Relaxed structures: Hf2GeSiO8

In Hf2GeSiO8, one Hf atom in 4 (site 1 of 2) was replaced by Zr, In or La. All runs used one cell of 24 atoms, in which the atoms and the lattice relaxed.

Zr substituting for Hf (site 1 of 2) in Hf2GeSiO8 (C2), 1 in 4, relaxed in r2SCAN (VASP):
24
Lattice="2.3939 2.3942 5.2381 -2.3939 -2.3942 5.2381 4.787 -4.7876 0" pbc="T T T"
Zr 2.394 -2.394 -0.001
O 3.47 -3.993 0.862
O 1.317 -0.795 0.862
Hf 2.398 -4.788 2.619
Si -0.005 -2.39 2.619
Si 4.792 -2.397 2.619
Hf 2.389 0 2.619
O 4.002 -3.605 3.437
O 0.785 -1.183 3.437
O 3.196 -5.85 4.392
O 1.6 -3.714 4.376
O 3.187 -1.074 4.376
O 1.591 1.062 4.392
Ge 2.394 -2.394 5.242
Hf 0 0 5.239
O 3.727 -3.193 6.084
O 1.06 -1.594 6.084
O 3.606 -5.577 7.036
O 1.197 -3.987 7.044
O 3.59 -0.8 7.044
O 1.181 0.789 7.036
O 3.198 -3.59 8.674
O 1.589 -1.198 8.674
Ge 0 0 10.47

Zr substituting for Hf (site 1 of 2) in Hf2GeSiO8 (C2), 1 in 4, relaxed in PBEsol (VASP) (doubtful: it relaxed to a cell whose proportions differ from the given one's by over 8%):
24
Lattice="2.3926 2.3925 5.2151 -2.3926 -2.3925 5.2151 4.7852 -4.7851 0" pbc="T T T"
Zr 2.393 -2.393 -0.001
O 3.469 -3.982 0.867
O 1.316 -0.803 0.867
Hf 2.395 -4.785 2.608
Si -0.004 -2.388 2.607
Si 4.79 -2.397 2.607
Hf 2.39 0 2.608
O 3.993 -3.608 3.433
O 0.792 -1.177 3.433
O 1.592 -3.711 4.349
O 3.193 -1.074 4.349
O 3.201 -5.849 4.361
O 1.584 1.064 4.361
Ge 2.393 -2.393 5.221
Hf 0 0 5.216
O 3.724 -3.198 6.067
O 1.062 -1.587 6.067
O 3.61 -5.581 6.994
O 1.191 -3.979 7.002
O 3.594 -0.806 7.002
O 1.176 0.796 6.994
O 3.202 -3.582 8.646
O 1.583 -1.203 8.646
Ge 0 0 10.425

In substituting for Hf (site 1 of 2) in Hf2GeSiO8 (C2), 1 in 4, spin-polarized, relaxed in r2SCAN (VASP):
24
Lattice="2.3955 2.3915 5.3015 -2.3955 -2.3915 5.3015 4.7959 -4.7878 0" pbc="T T T"
O 3.502 -4.009 0.918
O 1.294 -0.779 0.918
Hf 2.391 -4.768 2.654
Hf 2.405 -0.02 2.654
O 4.036 -3.614 3.481
O 0.76 -1.174 3.481
O 1.626 -3.688 4.388
O 3.17 -1.1 4.388
O 3.196 -5.832 4.46
O 1.6 1.044 4.46
Ge 2.398 -2.394 5.302
Hf 0 0 5.301
O 3.749 -3.182 6.141
O 1.047 -1.606 6.141
O 3.626 -5.573 7.115
O 1.17 0.785 7.115
O 1.242 -3.958 7.154
O 3.554 -0.83 7.154
Si 2.417 -4.793 7.952
Si 2.379 0.005 7.952
O 3.26 -3.628 8.756
O 1.536 -1.16 8.756
In 2.398 -2.394 10.596
Ge 0 0 10.601

In substituting for Hf (site 1 of 2) in Hf2GeSiO8 (C2), 1 in 4, spin-polarized, relaxed in PBEsol (VASP) (doubtful: it relaxed to a cell whose proportions differ from the given one's by over 8%):
24
Lattice="2.3949 2.3905 5.2803 -2.3949 -2.3905 5.2803 4.7954 -4.7866 0" pbc="T T T"
O 3.507 -3.996 0.927
O 1.288 -0.79 0.927
Hf 2.393 -4.771 2.642
Hf 2.402 -0.015 2.642
O 4.029 -3.621 3.478
O 0.767 -1.166 3.478
O 3.201 -5.829 4.432
O 1.618 -3.682 4.36
O 3.178 -1.104 4.36
O 1.595 1.043 4.432
Ge 2.398 -2.393 5.287
Hf 0 0 5.281
O 3.751 -3.186 6.126
O 1.045 -1.6 6.126
O 3.631 -5.578 7.075
O 1.242 -3.945 7.115
O 3.554 -0.842 7.115
O 1.164 0.792 7.075
Si 2.415 -4.795 7.919
Si 2.38 0.008 7.919
O 3.27 -3.629 8.731
O 1.526 -1.157 8.731
In 2.398 -2.393 10.553
Ge 0 0 10.557

La substituting for Hf (site 1 of 2) in Hf2GeSiO8 (C2), 1 in 4, spin-polarized, relaxed in r2SCAN (VASP):
24
Lattice="2.4297 2.4067 5.4027 -2.4297 -2.4067 5.4027 4.8882 -4.8424 0" pbc="T T T"
Ge 0 0 0.011
O 3.654 -4.149 1.058
O 1.234 -0.693 1.058
Hf 2.456 -4.794 2.719
Hf 2.433 -0.048 2.719
O 4.195 -3.667 3.53
O 0.693 -1.176 3.53
O 1.768 -3.663 4.365
O 3.12 -1.179 4.365
O 3.237 -5.874 4.595
O 1.652 1.032 4.595
Ge 2.444 -2.421 5.399
Hf 0 0 5.379
O 3.846 -3.184 6.203
O 1.042 -1.658 6.203
O 3.75 -5.575 7.257
O 1.337 -3.962 7.326
O 3.551 -0.88 7.326
O 1.139 0.733 7.257
Si 2.497 -4.839 8.103
Si 2.391 -0.003 8.103
O 3.39 -3.699 8.884
O 1.498 -1.143 8.884
La 2.444 -2.421 10.796

La substituting for Hf (site 1 of 2) in Hf2GeSiO8 (C2), 1 in 4, spin-polarized, relaxed in PBEsol (VASP) (doubtful: it relaxed to a cell whose proportions differ from the given one's by over 8%):
24
Lattice="2.4303 2.4094 5.3586 -2.4303 -2.4094 5.3586 4.8801 -4.8382 0" pbc="T T T"
Ge 0 0 0.005
O 3.655 -4.117 1.053
O 1.225 -0.721 1.053
Hf 2.455 -4.812 2.687
Hf 2.425 -0.026 2.687
O 4.179 -3.672 3.518
O 0.701 -1.166 3.518
O 1.761 -3.658 4.325
O 3.119 -1.18 4.325
O 3.236 -5.868 4.541
O 1.644 1.03 4.541
Ge 2.44 -2.419 5.373
Hf 0 0 5.356
O 3.849 -3.18 6.171
O 1.031 -1.658 6.171
O 3.742 -5.59 7.183
O 1.139 0.752 7.183
O 1.336 -3.947 7.251
O 3.544 -0.891 7.251
Si 2.497 -4.846 8.027
Si 2.383 0.007 8.027
O 3.389 -3.7 8.827
O 1.492 -1.138 8.827
La 2.44 -2.419 10.706
